Orthorhombic Cr3CN2 from first principles

Cr3CN2 was built from Ti3CN2 (Immm; itself made from TiN by substitution) by replacing Ti by Cr.

The geometry is from PBEsol (VASP, 520 eV cutoff) under symmetry constraints. Single-point runs followed with SCAN (VASP). Values from the machine-learned potential PET-OMat-S follow a separate relaxation.

Computing times, on virtual CPUs of a shared server
Method | k-points | One run
PBEsol (VASP) | 12×12×12 | 4.4 min on 8 CPUs
SCAN (VASP) | 12×12×12 | 13 min on 8 CPUs
PET-OMat-S | n/a | under 1 s on 1 CPU
One run is the wall time to compute the 6-atom cell from scratch, at fixed geometry with those k-points, plus any analysis of its bands, orbitals and charges, which differs between methods.

The density of states is a broadened average over interpolated bands, and can be 20% or more from the value at the Fermi level itself. The formation energy's elemental references include diamond-cubic C. The spins were started parallel, and another order may lie lower.

The crystal is orthorhombic (Immm). Its primitive cell in POSCAR format:
Cr3CN2
1.0
-2.8769 0 0
0 4.0115 0
1.4384 -2.0057 -4.3099
C N Cr
1 2 3
Direct
0.5 0 0
0.8324 0.3324 0.6649
0.1676 0.6676 0.3351
0.156 0.156 0.312
0.844 0.844 0.688
0.5 0.5 0

Property | Method and value
Formation energy (eV/atom) | PBEsol gives −0.318, PET-OMat-S gives −0.228
Spin moment per atom (μB) | PBEsol gives 0.71, SCAN gives 1.17
Volume per atom (Å³) | PBEsol gives 8.29, PET-OMat-S gives 8.77
Bulk modulus (GPa) | PET-OMat-S gives 175
Density of states at E_F (states/eV per atom) | PBEsol gives 0.80, SCAN gives 0.55

It has no band gap in PBEsol, and the states at the Fermi level are mainly Cr d. Local-orbital PBEsol in the program SIESTA disagrees on the formation energy, giving −0.472 eV/atom.

At 0 K, PET-OMat-S finds no imaginary vibration in a supercell of 48 atoms.